Orthorhombic LaVN2Br2 from first principles

LaVN2Br2 was derived from LaNbN2Br2 (Pmm2; itself made from HfNBr by substitution) by replacing Nb by V.

The geometry is from PBE+D3(BJ) (VASP, 520 eV cutoff) under symmetry constraints.

Computing times, on virtual CPUs of a shared server
Method | k-points | One run
PBE+D3(BJ) (VASP) | 10×9×4 | 2.6 min on 2 CPUs
One run is the wall time to compute the 6-atom cell from scratch, at fixed geometry with those k-points, plus any analysis of its bands, orbitals and charges, which differs between methods.

A machine-learned potential finds that this structure, once disturbed, distorts and gains at least 306 meV per atom. The density of states is a broadened average over interpolated bands, and can be 20% or more from the value at the Fermi level itself. The orbitals' densities at the program's own Fermi level add up to more than the PBE+D3(BJ) density of states. Two such values in three are over 10% too low, and some by half. The formation energy's elemental references include the Br2 molecule.

The crystal is orthorhombic (Pmm2). Its primitive cell in extended XYZ format, in Å:
6
Lattice="3.5735 0 0 0 3.9031 0 0 0 9.0071" pbc="T T T"
N 1.787 1.952 8.911
N 0 0 8.376
Br 1.787 1.952 6.162
Br 0 0 3.424
V 0 1.952 8.064
La 1.787 0 1.092

Method | Formation energy (eV/atom) | Volume per atom (Å³) | Density of states at E_F (states/eV per atom)
PBE+D3(BJ) | −1.111 | 20.94 | 0.15

It has no band gap in PBE+D3(BJ), and the states at the Fermi level are mainly N p and V d.